Monoclinic Sc3PTe2 from first principles

Sc3PTe2 was derived from Sc3AsS2 (Immm) by replacing As by P, then rearranging the S and P atoms into a pattern of space group C2/c, then replacing S by Te.

How was it computed?
The geometry is from r2SCAN (VASP, 520 eV cutoff) under symmetry constraints. Values from PBEsol (VASP) and the machine-learned potential MACE-MPA-0 follow a separate relaxation.

Computing times, on virtual CPUs of a shared Intel Xeon server
Method | k-points | One run
r2SCAN (VASP) | 6×6×6 | 3.6 min on 12 CPUs
PBEsol (VASP) | 6×6×6 | 4.4 min on 4 CPUs
rMS-RPBEl (VASP) | 6×6×6 | 4.2 min on 6 CPUs
MACE-MPA-0 | n/a | under 1 s on 1 CPU
One run is the wall time to compute the 12-atom cell from scratch, at fixed geometry with those k-points, plus any analysis of its bands, orbitals and charges, which differs between methods.

The formation energy's elemental references include orthorhombic P. The density of states is a broadened average over interpolated bands, and can be 20% or more from the value at the Fermi level itself.

Where are the atoms?
The crystal is monoclinic (C2/c). Its primitive cell in extended XYZ format, in Å:
12
Lattice="4.116 5.8098 0.0039 3.9461 -5.6894 0.0037 -2.0524 -2.9049 -6.0264" pbc="T T T"
Te 3.992 -2.815 -4.127
Te -0.039 -2.875 -3.874
Te 6.048 0.09 -1.943
Te 4.074 2.935 -0.028
P 2.017 0.03 -2.079
P 1.936 -5.72 -5.922
Sc 0.229 0.267 -0.157
Sc 3.803 -0.206 -0.154
Sc 2.203 -2.578 -1.821
Sc 5.777 -3.051 -1.818
Sc 0.004 0 -4.003
Sc 4.035 0.06 -3.999

What does the calculation predict?
Formation energy (eV/atom): r2SCAN gives −1.460, PBEsol gives −1.329, MACE-MPA-0 gives −1.293
Volume per atom (Å³): r2SCAN gives 23.27, PBEsol gives 22.27, MACE-MPA-0 gives 23.32
Bulk modulus (GPa): MACE-MPA-0 gives 66
Density of states within 0.4 eV of E_F (states/eV per atom): r2SCAN gives 0.51, PBEsol gives 0.51

It has no band gap in r2SCAN, and the states at the Fermi level are mainly Sc d. r2SCAN in the program GPAW has no result, as it didn't converge within the allowed steps.

What is known of its stability?
At 0 K, MACE-MPA-0 finds no imaginary vibration in a supercell of 48 atoms.